Relaxed structures: MgZn7O8

In MgZn7O8, a fraction x of the O atoms was replaced by S. Every composition used one cell of 16 atoms with 8 of these sites, and the atoms and the lattice relaxed.

MgZn7O8 (P3m1), relaxed in LDA (SIESTA):
{"group": "P3m1", "cell": {"a": 6.412, "c": 5.123}, "sites": [["Mg", "1a", 0, 0, 0.9995], ["O", "1a", 0, 0, 0.3828], ["O", "1b", "1/3", "2/3", 0.8807], ["O", "3d", 0.0001, 0.5001, 0.3802], ["O", "3d", 0.3335, 0.1668, 0.8813], ["Zn", "1b", "1/3", "2/3", 0.4988], ["Zn", "3d", 0.3345, 0.1672, 0.5004], ["Zn", "3d", 0.5006, 0.0012, 0.9981]]}

MgZn7S2O6 (P3m1), relaxed in PBEsol (our DFT code):
{"group": "P3m1", "cell": {"a": 6.761, "c": 5.433}, "sites": [["Mg", "1a", 0, 0, 0.9268], ["O", "3d", 0.345, 0.1725, 0.8824], ["O", "3d", 0.5045, 0.009, 0.3814], ["S", "1a", 0, 0, 0.385], ["S", "1b", "1/3", "2/3", 0.8769], ["Zn", "1b", "1/3", "2/3", 0.4511], ["Zn", "3d", 0.3661, 0.183, 0.5189], ["Zn", "3d", 0.5155, 0.031, 0.018]]}

MgZn7S2O6 (P3m1), relaxed in LDA (SIESTA):
{"group": "P3m1", "cell": {"a": 6.705, "c": 5.369}, "sites": [["Mg", "1a", 0, 0, 0.9232], ["O", "3d", 0.3462, 0.1731, 0.883], ["O", "3d", 0.5045, 0.009, 0.3825], ["S", "1a", 0, 0, 0.3827], ["S", "1b", "1/3", "2/3", 0.876], ["Zn", "1b", "1/3", "2/3", 0.4455], ["Zn", "3d", 0.3677, 0.1838, 0.5199], ["Zn", "3d", 0.5162, 0.0323, 0.0195]]}

MgZn7S4O4 (Cm), relaxed in PBEsol (our DFT code):
{"group": "Cm", "cell": {"a": 12.043, "b": 7.047, "c": 5.749, "beta": 90.56}, "sites": [["Mg", "2a", 0.0273, 0, 0.0513], ["O", "2a", 0.0006, 0.5, 0.377], ["O", "2a", 0.0013, 0, 0.3872], ["O", "2a", 0.1631, 0.5, 0.8769], ["O", "2a", 0.167, 0, 0.8788], ["S", "4b", 0.2413, 0.2498, 0.3715], ["S", "4b", 0.4221, 0.2501, 0.8719], ["Zn", "2a", 0.0152, 0.5, 0.0334], ["Zn", "2a", 0.1485, 0.5, 0.5339], ["Zn", "2a", 0.1502, 0, 0.5406], ["Zn", "4b", 0.2377, 0.2523, 0.9668], ["Zn", "4b", 0.429, 0.2493, 0.4713]]}

MgZn7S4O4 (Cm), relaxed in LDA (SIESTA):
{"group": "Cm", "cell": {"a": 11.893, "b": 7.008, "c": 5.714, "beta": 90.75}, "sites": [["Mg", "2a", 0.0296, 0, 0.0556], ["O", "2a", 0.164, 0.5, 0.8773], ["O", "2a", 0.1689, 0, 0.8795], ["O", "2a", 0.4993, 0, 0.3772], ["O", "2a", 0.4995, 0.5, 0.3892], ["S", "4b", 0.2391, 0.2496, 0.3704], ["S", "4b", 0.4242, 0.2513, 0.8716], ["Zn", "2a", 0.017, 0.5, 0.0362], ["Zn", "2a", 0.1467, 0.5, 0.5369], ["Zn", "2a", 0.148, 0, 0.5441], ["Zn", "4b", 0.2375, 0.2525, 0.9629], ["Zn", "4b", 0.4294, 0.2487, 0.4682]]}

MgZn7S6O2 (P3m1), relaxed in PBEsol (our DFT code):
{"group": "P3m1", "cell": {"a": 7.29, "c": 6.022}, "sites": [["Mg", "1a", 0, 0, 0.0636], ["O", "1a", 0, 0, 0.3887], ["O", "1b", "1/3", "2/3", 0.8762], ["S", "3d", 0.0078, 0.5039, 0.3728], ["S", "3d", 0.3317, 0.1658, 0.8718], ["Zn", "1b", "1/3", "2/3", 0.5453], ["Zn", "3d", 0.0311, 0.5155, 0.9866], ["Zn", "3d", 0.3047, 0.1524, 0.4915]]}

MgZn7S6O2 (P3m1), relaxed in LDA (SIESTA):
{"group": "P3m1", "cell": {"a": 7.254, "c": 5.984}, "sites": [["Mg", "1a", 0, 0, 0.0639], ["O", "1a", 0, 0, 0.3892], ["O", "1b", "1/3", "2/3", 0.8765], ["S", "3d", 0.0077, 0.5038, 0.3731], ["S", "3d", 0.3317, 0.1658, 0.8724], ["Zn", "1b", "1/3", "2/3", 0.5473], ["Zn", "3d", 0.0336, 0.5168, 0.9857], ["Zn", "3d", 0.3024, 0.1512, 0.4905]]}

MgZn7S8 (P3m1), relaxed in LDA (SIESTA):
{"group": "P3m1", "cell": {"a": 7.59, "c": 6.216}, "sites": [["Mg", "1a", 0, 0, 0.0044], ["S", "1a", 0, 0, 0.3931], ["S", "1b", "1/3", "2/3", 0.8773], ["S", "3d", 0.0012, 0.5006, 0.3758], ["S", "3d", 0.3433, 0.1717, 0.874], ["Zn", "1b", "1/3", "2/3", 0.5036], ["Zn", "3d", 0.0001, 0.5001, 0.0024], ["Zn", "3d", 0.3375, 0.1688, 0.5024]]}
